Relaxed structures: AuCu3

In AuCu3, one Au atom in 8 was replaced by Be, Y or Lu. All runs used one cell of 32 atoms, in which the atoms and the lattice relaxed.

Be substituting for Au in AuCu3 (Pm-3m), 1 in 8, relaxed in r2SCAN:
{"group": "Pm-3m", "cell": {"a": 7.425}, "sites": [["Au", "1b", 0.5, 0.5, 0.5], ["Au", "3c", 0, 0.5, 0.5], ["Au", "3d", 0, 0, 0.5], ["Be", "1a", 0, 0, 0], ["Cu", "12i", 0, 0.2413, 0.2413], ["Cu", "12j", 0.2492, 0.2492, 0.5]]}

Be substituting for Au in AuCu3 (Pm-3m), 1 in 8, relaxed in PBEsol:
{"group": "Pm-3m", "cell": {"a": 7.385}, "sites": [["Au", "1b", 0.5, 0.5, 0.5], ["Au", "3c", 0, 0.5, 0.5], ["Au", "3d", 0, 0, 0.5], ["Be", "1a", 0, 0, 0], ["Cu", "12i", 0, 0.2418, 0.2418], ["Cu", "12j", 0.2491, 0.2491, 0.5]]}

Be substituting for Au in AuCu3 (Pm-3m), 1 in 8, relaxed in HSE06:
{"group": "Pm-3m", "cell": {"a": 7.501}, "sites": [["Au", "1b", 0.5, 0.5, 0.5], ["Au", "3c", 0, 0.5, 0.5], ["Au", "3d", 0, 0, 0.5], ["Be", "1a", 0, 0, 0], ["Cu", "12i", 0, 0.242, 0.242], ["Cu", "12j", 0.2492, 0.2492, 0.5]]}

Y substituting for Au in AuCu3 (Pm-3m), 1 in 8, relaxed in r2SCAN:
{"group": "Pm-3m", "cell": {"a": 7.53}, "sites": [["Au", "1b", 0.5, 0.5, 0.5], ["Au", "3c", 0, 0.5, 0.5], ["Au", "3d", 0, 0, 0.5], ["Cu", "12i", 0, 0.2567, 0.2567], ["Cu", "12j", 0.2512, 0.2512, 0.5], ["Y", "1a", 0, 0, 0]]}

Y substituting for Au in AuCu3 (Pm-3m), 1 in 8, relaxed in PBEsol:
{"group": "Pm-3m", "cell": {"a": 7.485}, "sites": [["Au", "1b", 0.5, 0.5, 0.5], ["Au", "3c", 0, 0.5, 0.5], ["Au", "3d", 0, 0, 0.5], ["Cu", "12i", 0, 0.2562, 0.2562], ["Cu", "12j", 0.2511, 0.2511, 0.5], ["Y", "1a", 0, 0, 0]]}

Y substituting for Au in AuCu3 (Pm-3m), 1 in 8, relaxed in HSE06:
{"group": "Pm-3m", "cell": {"a": 7.609}, "sites": [["Au", "1b", 0.5, 0.5, 0.5], ["Au", "3c", 0, 0.5, 0.5], ["Au", "3d", 0, 0, 0.5], ["Cu", "12i", 0, 0.2571, 0.2571], ["Cu", "12j", 0.2513, 0.2513, 0.5], ["Y", "1a", 0, 0, 0]]}

Lu substituting for Au in AuCu3 (Pm-3m), 1 in 8, relaxed in r2SCAN:
{"group": "Pm-3m", "cell": {"a": 7.513}, "sites": [["Au", "1b", 0.5, 0.5, 0.5], ["Au", "3c", 0, 0.5, 0.5], ["Au", "3d", 0, 0, 0.5], ["Cu", "12i", 0, 0.2544, 0.2544], ["Cu", "12j", 0.251, 0.251, 0.5], ["Lu", "1a", 0, 0, 0]]}

Lu substituting for Au in AuCu3 (Pm-3m), 1 in 8, relaxed in PBEsol:
{"group": "Pm-3m", "cell": {"a": 7.471}, "sites": [["Au", "1b", 0.5, 0.5, 0.5], ["Au", "3c", 0, 0.5, 0.5], ["Au", "3d", 0, 0, 0.5], ["Cu", "12i", 0, 0.2543, 0.2543], ["Cu", "12j", 0.2509, 0.2509, 0.5], ["Lu", "1a", 0, 0, 0]]}

Lu substituting for Au in AuCu3 (Pm-3m), 1 in 8, relaxed in HSE06:
{"group": "Pm-3m", "cell": {"a": 7.596}, "sites": [["Au", "1b", 0.5, 0.5, 0.5], ["Au", "3c", 0, 0.5, 0.5], ["Au", "3d", 0, 0, 0.5], ["Cu", "12i", 0, 0.2554, 0.2554], ["Cu", "12j", 0.2511, 0.2511, 0.5], ["Lu", "1a", 0, 0, 0]]}
